Crystal record: Zr3MoVRuSi3 (Pm)

This crystal was modelled from Zr3MoRu2Si3 (Amm2; itself made from ZrRuSi by substitution) by replacing 50% of the Ru by V in an ordered pattern.

How was it computed?
VASP relaxed the cell in r2SCAN, with PBE PAW potentials (Si, V_sv, Zr_sv, Mo_sv, Ru_pv), a 500 eV cutoff, Gaussian smearing of 0.1 eV. A copy was also relaxed with PBEsol (VASP) and the machine-learned potential PET-OMat-S.

Computing times, on virtual CPUs of a shared Intel Xeon server
Method | k-points | One run
r2SCAN (VASP) | 10×6×6 | 6.7 min on 16 CPUs
PBEsol (VASP) | 10×6×6 | 4 min on 12 CPUs
rSCAN (VASP) | 10×6×6 | 7.5 min on 12 CPUs
PET-OMat-S | n/a | under 1 s on 1 CPU
One run is the wall time to compute the 9-atom cell from scratch, at fixed geometry with those k-points, plus any analysis of its bands, orbitals and charges, which differs between methods.

r2SCAN tends to overstate a metal's moments. The spins were started parallel, and another order may lie lower.

What does the calculation predict?
Property | Method and value
Formation energy (eV/atom) | r2SCAN gives −0.814, PBEsol gives −0.792, PET-OMat-S gives −0.755
Spin moment per atom (μB) | r2SCAN gives 0.31, PBEsol gives 0.13
Volume per atom (Å³) | r2SCAN gives 16.45, PBEsol gives 15.99, PET-OMat-S gives 16.43
Bulk modulus (GPa) | PET-OMat-S gives 165

It has no band gap in r2SCAN.

What is known of its stability?
At 0 K, PET-OMat-S finds it unstable, with imaginary vibration in a supercell of 72 atoms (down to 34i cm⁻¹). Its r2SCAN energy of mixing from Zr3MoRu2Si3 and Zr3MoV2Si3 in the Amm2 structure is +15 meV/atom.

Where are the atoms?
The crystal is monoclinic, Pm (No. 6), with a = 6.928 Å, b = 3.532 Å, c = 6.956 Å, β = 119.6°. Its sites are Si 1b (0.993, 1/2, 0.002), 1a (0.669, 0, 0.330), 1a (0.338, 0, 0.671); Zr 1b (0.403, 1/2, 0.002), 1b (0.593, 1/2, 0.592), 1b (0.005, 1/2, 0.406); Mo 1a (0.252, 0, 0.251); V 1a (0.999, 0, 0.749); Ru 1a (0.747, 0, 0.996).